Relaxed structures: SnFBr

Hydrostatic pressure was applied to SnFBr. The atoms and the lattice relaxed at each pressure.

SnFBr (C2/m), relaxed in rVV10 (VASP) (doubtful):
{"group": "C2/m", "cell": {"a": 5.902, "b": 5.899, "c": 7.81, "beta": 91.16}, "sites": [["Br", "4i", 0.2471, 0.5, 0.6507], ["F", "4g", 0, 0.2333, 0], ["Sn", "4i", 0.2051, 0, 0.8101]]}

SnFBr (C2/m), relaxed in LDA (our DFT code):
{"group": "C2/m", "cell": {"a": 5.722, "b": 5.727, "c": 7.483, "beta": 90.87}, "sites": [["Br", "4i", 0.2463, 0.5, 0.65], ["F", "4g", 0, 0.2322, 0], ["Sn", "4i", 0.2063, 0, 0.807]]}

SnFBr (C2/m), relaxed in r2SCAN+rVV10 (our DFT code):
{"group": "C2/m", "cell": {"a": 5.961, "b": 6.012, "c": 7.729, "beta": 90.67}, "sites": [["Br", "4i", 0.2446, 0.5, 0.6575], ["F", "4g", 0, 0.2149, 0], ["Sn", "4i", 0.1681, 0, 0.8065]]}

SnFBr (C2/m), relaxed in vdW-DF (SIESTA):
{"group": "C2/m", "cell": {"a": 6.105, "b": 6.051, "c": 8.205, "beta": 91.74}, "sites": [["Br", "4i", 0.2476, 0.5, 0.6564], ["F", "4g", 0, 0.2295, 0], ["Sn", "4i", 0.1855, 0, 0.814]]}

SnFBr (C2/m), at 2 GPa, relaxed in rVV10 (VASP) (doubtful):
{"group": "C2/m", "cell": {"a": 5.801, "b": 5.801, "c": 7.569, "beta": 90.02}, "sites": [["Br", "4i", 0.2499, 0.5, 0.647], ["F", "4g", 0, 0.2498, 0], ["Sn", "4i", 0.2495, 0, 0.8077]]}

SnFBr (started in C2/m), at 4 GPa, relaxed in rVV10 (VASP) (doubtful):
{"group": "P4/nmm", "origin": 2, "cell": {"a": 4.074, "c": 7.426}, "sites": [["Br", "2c", 0.25, 0.25, 0.3549], ["F", "2a", 0.25, 0.75, 0], ["Sn", "2c", 0.25, 0.25, 0.8051]]}

SnFBr (started in C2/m), at 4 GPa, relaxed in LDA (our DFT code):
{"group": "P4/nmm", "origin": 2, "cell": {"a": 3.956, "c": 7.19}, "sites": [["Br", "2c", 0.25, 0.25, 0.355], ["F", "2a", 0.25, 0.75, 0], ["Sn", "2c", 0.25, 0.25, 0.8032]]}

SnFBr (started in C2/m), at 4 GPa, relaxed in r2SCAN+rVV10 (our DFT code):
{"group": "P4/nmm", "origin": 2, "cell": {"a": 4.01, "c": 7.356}, "sites": [["Br", "2c", 0.25, 0.25, 0.351], ["F", "2a", 0.25, 0.75, 0], ["Sn", "2c", 0.25, 0.25, 0.8061]]}

SnFBr (started in C2/m), at 6 GPa, relaxed in rVV10 (VASP) (doubtful):
{"group": "P4/nmm", "origin": 2, "cell": {"a": 4.046, "c": 7.325}, "sites": [["Br", "2c", 0.25, 0.25, 0.644], ["F", "2a", 0.25, 0.75, 0], ["Sn", "2c", 0.25, 0.25, 0.1968]]}

SnFBr (started in C2/m), at 6 GPa, relaxed in LDA (our DFT code):
{"group": "P4/nmm", "origin": 2, "cell": {"a": 3.93, "c": 7.108}, "sites": [["Br", "2c", 0.25, 0.25, 0.356], ["F", "2a", 0.25, 0.75, 0], ["Sn", "2c", 0.25, 0.25, 0.8016]]}

SnFBr (started in C2/m), at 6 GPa, relaxed in r2SCAN+rVV10 (our DFT code):
{"group": "P4/nmm", "origin": 2, "cell": {"a": 3.985, "c": 7.25}, "sites": [["Br", "2c", 0.25, 0.25, 0.3524], ["F", "2a", 0.25, 0.75, 0], ["Sn", "2c", 0.25, 0.25, 0.8041]]}

SnFBr (started in C2/m), at 8 GPa, relaxed in rVV10 (VASP) (doubtful):
{"group": "P4/nmm", "origin": 2, "cell": {"a": 4.019, "c": 7.245}, "sites": [["Br", "2c", 0.25, 0.25, 0.3567], ["F", "2a", 0.25, 0.75, 0], ["Sn", "2c", 0.25, 0.25, 0.8018]]}

SnFBr (started in C2/m), at 8 GPa, relaxed in LDA (our DFT code):
{"group": "P4/nmm", "origin": 2, "cell": {"a": 3.906, "c": 7.042}, "sites": [["Br", "2c", 0.25, 0.25, 0.3567], ["F", "2a", 0.25, 0.75, 0], ["Sn", "2c", 0.25, 0.25, 0.8003]]}

SnFBr (started in C2/m), at 8 GPa, relaxed in r2SCAN+rVV10 (our DFT code):
{"group": "P4/nmm", "origin": 2, "cell": {"a": 3.96, "c": 7.167}, "sites": [["Br", "2c", 0.25, 0.25, 0.3534], ["F", "2a", 0.25, 0.75, 0], ["Sn", "2c", 0.25, 0.25, 0.8025]]}

SnFBr (started in C2/m), at 8 GPa, relaxed in vdW-DF (SIESTA):
{"group": "P4/nmm", "origin": 2, "cell": {"a": 4.082, "c": 7.364}, "sites": [["Br", "2c", 0.25, 0.25, 0.357], ["F", "2a", 0.25, 0.75, 0], ["Sn", "2c", 0.25, 0.25, 0.8018]]}
